Relaxed structures: Sc2NiCu6

Films of Sc2NiCu6 were cut with (001) or (100) faces. Each has the bulk's composition, and bare surfaces. Indices refer to the conventional cell of the ordered crystal (C2/m). The in-plane lattice was held at the bulk's, and all atoms relaxed.

Sc2NiCu6 (C2/m), relaxed in PBEsol:
{"group": "C2/m", "cell": {"a": 11.623, "b": 3.63, "c": 5.967, "beta": 110.09}, "sites": [["Cu", "4i", 0.1158, 0, 0.6789], ["Cu", "4i", 0.1725, 0.5, 0.997], ["Cu", "4i", 0.2282, 0, 0.3227], ["Ni", "2a", 0, 0, 0], ["Sc", "4i", 0.0589, 0.5, 0.3144]]}

Sc2NiCu6 (C2/m), relaxed in r2SCAN+rVV10:
{"group": "C2/m", "cell": {"a": 11.667, "b": 3.627, "c": 5.986, "beta": 110.12}, "sites": [["Cu", "4i", 0.1164, 0, 0.6803], ["Cu", "4i", 0.1725, 0.5, 0.9967], ["Cu", "4i", 0.2283, 0, 0.3214], ["Ni", "2a", 0, 0, 0], ["Sc", "4i", 0.0592, 0.5, 0.3147]]}

The (001) surface of Sc2NiCu6 (C2/m), 11.2 Å film, relaxed in r2SCAN:
18
Lattice="3.6341 0 0 -1.8171 5.8637 0 0 0 22.2198" pbc="T T F"
Sc 0 3.838 6.352
Cu 0 0.048 6.668
Cu 1.817 1.77 6.664
Ni 1.817 3.828 8.115
Cu 0 1.867 8.332
Cu 0 5.794 8.313
Cu 1.817 1.788 10.085
Sc 0 3.849 10.067
Cu 1.817 5.836 10.09
Cu 1.817 3.738 12.135
Cu 0 5.554 12.13
Sc 0 1.677 12.153
Cu 0 3.659 13.887
Cu 1.817 5.595 13.907
Ni 1.817 1.698 14.105
Cu 1.817 3.756 15.556
Cu 0 5.478 15.552
Sc 0 1.688 15.867

The (001) surface of Sc2NiCu6 (C2/m), 11.2 Å film, relaxed in PBEsol:
18
Lattice="3.6297 0 0 -1.8149 5.8115 0 0 0 22.2198" pbc="T T F"
Sc 0 3.792 6.397
Cu 0 0.039 6.69
Cu 1.815 1.741 6.688
Ni 1.815 3.784 8.149
Cu 0 5.729 8.337
Cu 0 1.845 8.354
Cu 1.815 1.77 10.1
Sc 0 3.807 10.076
Cu 1.815 5.771 10.11
Sc 0 1.669 12.143
Cu 1.815 3.707 12.12
Cu 0 5.517 12.11
Cu 0 3.632 13.865
Cu 1.815 5.559 13.883
Ni 1.815 1.692 14.071
Cu 1.815 3.736 15.532
Cu 0 5.438 15.53
Sc 0 1.685 15.823

The (001) surface of Sc2NiCu6 (C2/m), 11.2 Å film, relaxed in r2SCAN+rVV10:
18
Lattice="3.6263 0 0 -1.8132 5.8345 0 0 0 22.2198" pbc="T T F"
Sc 0 3.815 6.36
Cu 0 0.043 6.684
Cu 1.813 1.755 6.678
Ni 1.813 3.803 8.132
Cu 0 1.852 8.345
Cu 0 5.761 8.327
Cu 1.813 1.775 10.091
Sc 0 3.826 10.072
Cu 1.813 5.8 10.099
Sc 0 1.672 12.147
Cu 1.813 3.723 12.129
Cu 0 5.532 12.121
Cu 0 3.646 13.874
Cu 1.813 5.571 13.893
Ni 1.813 1.696 14.088
Cu 1.813 3.743 15.541
Cu 0 5.456 15.536
Sc 0 1.684 15.859

The (100) surface of Sc2NiCu6 (C2/m), 10.9 Å film, relaxed in r2SCAN:
18
Lattice="6.0228 0 0 0 3.6341 0 0 0 23.4385" pbc="T T F"
Cu 3.613 1.817 6.516
Cu 4.985 0 7.216
Cu 0.393 1.817 7.848
Sc 2.403 0 8.145
Ni 4.043 1.817 8.991
Sc 5.758 0 9.689
Cu 1.714 1.817 10.226
Cu 3.303 0 10.8
Cu 4.945 1.817 11.476
Cu 1.057 0 11.962
Cu 2.699 1.817 12.639
Cu 4.288 0 13.212
Sc 0.244 1.817 13.75
Ni 1.959 0 14.447
Sc 3.599 1.817 15.294
Cu 5.609 0 15.59
Cu 1.017 1.817 16.222
Cu 2.389 0 16.923

The (100) surface of Sc2NiCu6 (C2/m), 10.9 Å film, relaxed in PBEsol:
18
Lattice="5.9669 0 0 0 3.6297 0 0 0 23.4385" pbc="T T F"
Cu 3.494 1.815 6.56
Cu 4.905 0 7.229
Cu 0.384 1.815 7.856
Sc 2.368 0 8.19
Ni 3.987 1.815 9.025
Sc 5.684 0 9.683
Cu 1.67 1.815 10.238
Cu 3.267 0 10.82
Cu 4.934 1.815 11.478
Cu 1.013 0 11.961
Cu 2.679 1.815 12.619
Cu 4.276 0 13.201
Sc 0.262 1.815 13.756
Ni 1.959 0 14.413
Sc 3.579 1.815 15.248
Cu 5.562 0 15.583
Cu 1.041 1.815 16.209
Cu 2.452 0 16.879

The (100) surface of Sc2NiCu6 (C2/m), 10.9 Å film, relaxed in r2SCAN+rVV10:
18
Lattice="5.986 0 0 0 3.6263 0 0 0 23.4385" pbc="T T F"
Cu 3.571 1.813 6.53
Cu 4.949 0 7.221
Cu 0.387 1.813 7.852
Sc 2.383 0 8.158
Ni 4.009 1.813 9.008
Sc 5.716 0 9.688
Cu 1.694 1.813 10.236
Cu 3.279 0 10.81
Cu 4.93 1.813 11.476
Cu 1.035 0 11.963
Cu 2.686 1.813 12.629
Cu 4.272 0 13.202
Sc 0.25 1.813 13.75
Ni 1.956 0 14.431
Sc 3.583 1.813 15.28
Cu 5.578 0 15.586
Cu 1.016 1.813 16.217
Cu 2.394 0 16.909
